Relaxed structures: In

In pure In, one In atom in 29 (site 1 of 4) was replaced by Mg, Sn or Pb. All runs used one cell of 29 atoms, in which the atoms and the lattice relaxed.

In (I-43m), relaxed in PBE (VASP):
{"group": "I-43m", "cell": {"a": 11.743}, "sites": [["In", "2a", 0, 0, 0], ["In", "8c", 0.1739, 0.1739, 0.1739], ["In", "24g", 0.0488, 0.3602, 0.6398], ["In", "24g", 0.0937, 0.0937, 0.714]]}

Mg substituting for In (site 1 of 4) in In (I-43m), 1 in 29, relaxed in PBE (VASP):
{"group": "I-43m", "cell": {"a": 11.713}, "sites": [["In", "8c", 0.1683, 0.1683, 0.1683], ["In", "24g", 0.0504, 0.3604, 0.6396], ["In", "24g", 0.0941, 0.0941, 0.714], ["Mg", "2a", 0, 0, 0]]}

Sn substituting for In (site 1 of 4) in In (I-43m), 1 in 29, relaxed in PBE (VASP):
{"group": "I-43m", "cell": {"a": 11.738}, "sites": [["In", "8c", 0.1711, 0.1711, 0.1711], ["In", "24g", 0.0497, 0.3599, 0.6401], ["In", "24g", 0.0934, 0.0934, 0.7145], ["Sn", "2a", 0, 0, 0]]}

Pb substituting for In (site 1 of 4) in In (I-43m), 1 in 29, relaxed in PBE (VASP):
{"group": "I-43m", "cell": {"a": 11.753}, "sites": [["In", "8c", 0.1749, 0.1749, 0.1749], ["In", "24g", 0.0486, 0.3599, 0.6401], ["In", "24g", 0.0932, 0.0932, 0.7143], ["Pb", "2a", 0, 0, 0]]}
